Relaxed structures: Rb2PtCl6

In Rb2PtCl6, every Cl atom was replaced by F or Br. Each began in the structure of Rb2PtCl6, and the atoms and the lattice relaxed within its symmetry.

Rb2PtCl6 (Fm-3m), relaxed in HSE06 (VASP):
{"group": "Fm-3m", "cell": {"a": 10.14}, "sites": [["Cl", "24e", 0, 0, 0.2287], ["Pt", "4a", 0, 0, 0], ["Rb", "8c", 0.25, 0.25, 0.25]]}

Rb2PtCl6 (Fm-3m), relaxed in LDA (GPAW):
{"group": "Fm-3m", "cell": {"a": 9.564}, "sites": [["Cl", "24e", 0, 0, 0.2407], ["Pt", "4a", 0, 0, 0], ["Rb", "8c", 0.25, 0.25, 0.25]]}

Rb2PtCl6 (Fm-3m), relaxed in SOGGA11 (VASP):
{"group": "Fm-3m", "cell": {"a": 11.007}, "sites": [["Cl", "24e", 0, 0, 0.2142], ["Pt", "4a", 0, 0, 0], ["Rb", "8c", 0.25, 0.25, 0.25]]}

Rb2PtF6 (Fm-3m), relaxed in HSE06 (VASP):
{"group": "Fm-3m", "cell": {"a": 8.742}, "sites": [["F", "24e", 0, 0, 0.222], ["Pt", "4a", 0, 0, 0], ["Rb", "8c", 0.25, 0.25, 0.25]]}

Rb2PtF6 (Fm-3m), relaxed in r2SCAN (VASP):
{"group": "Fm-3m", "cell": {"a": 8.551}, "sites": [["F", "24e", 0, 0, 0.2286], ["Pt", "4a", 0, 0, 0], ["Rb", "8c", 0.25, 0.25, 0.25]]}

Rb2PtF6 (Fm-3m), relaxed in LDA (GPAW):
{"group": "Fm-3m", "cell": {"a": 8.242}, "sites": [["F", "24e", 0, 0, 0.2323], ["Pt", "4a", 0, 0, 0], ["Rb", "8c", 0.25, 0.25, 0.25]]}

Rb2PtF6 (Fm-3m), relaxed in SOGGA11 (VASP):
{"group": "Fm-3m", "cell": {"a": 9.478}, "sites": [["F", "24e", 0, 0, 0.2094], ["Pt", "4a", 0, 0, 0], ["Rb", "8c", 0.25, 0.25, 0.25]]}

Rb2PtBr6 (Fm-3m), relaxed in HSE06 (VASP):
{"group": "Fm-3m", "cell": {"a": 10.668}, "sites": [["Br", "24e", 0, 0, 0.2317], ["Pt", "4a", 0, 0, 0], ["Rb", "8c", 0.25, 0.25, 0.25]]}

Rb2PtBr6 (Fm-3m), relaxed in r2SCAN (VASP):
{"group": "Fm-3m", "cell": {"a": 10.522}, "sites": [["Br", "24e", 0, 0, 0.2366], ["Pt", "4a", 0, 0, 0], ["Rb", "8c", 0.25, 0.25, 0.25]]}

Rb2PtBr6 (Fm-3m), relaxed in LDA (GPAW):
{"group": "Fm-3m", "cell": {"a": 10.09}, "sites": [["Br", "24e", 0, 0, 0.2434], ["Pt", "4a", 0, 0, 0], ["Rb", "8c", 0.25, 0.25, 0.25]]}

Rb2PtBr6 (Fm-3m), relaxed in SOGGA11 (VASP):
{"group": "Fm-3m", "cell": {"a": 11.636}, "sites": [["Br", "24e", 0, 0, 0.2154], ["Pt", "4a", 0, 0, 0], ["Rb", "8c", 0.25, 0.25, 0.25]]}

Rb2PtBr6 (Fm-3m), held on the lattice of Rb2PtCl6, relaxed in HSE06 (VASP):
{"group": "Fm-3m", "cell": {"a": 10.138}, "sites": [["Br", "24e", 0, 0, 0.2423], ["Pt", "4a", 0, 0, 0], ["Rb", "8c", 0.25, 0.25, 0.25]]}

Rb2PtBr6 (Fm-3m), held on the lattice of Rb2PtCl6, relaxed in r2SCAN (VASP):
{"group": "Fm-3m", "cell": {"a": 9.975}, "sites": [["Br", "24e", 0, 0, 0.247], ["Pt", "4a", 0, 0, 0], ["Rb", "8c", 0.25, 0.25, 0.25]]}

Rb2PtBr6 (Fm-3m), held on the lattice of Rb2PtCl6, relaxed in LDA (GPAW):
{"group": "Fm-3m", "cell": {"a": 9.565}, "sites": [["Br", "24e", 0, 0, 0.2532], ["Pt", "4a", 0, 0, 0], ["Rb", "8c", 0.25, 0.25, 0.25]]}

Rb2PtBr6 (Fm-3m), held on the lattice of Rb2PtCl6, relaxed in SOGGA11 (VASP):
{"group": "Fm-3m", "cell": {"a": 11.007}, "sites": [["Br", "24e", 0, 0, 0.2257], ["Pt", "4a", 0, 0, 0], ["Rb", "8c", 0.25, 0.25, 0.25]]}
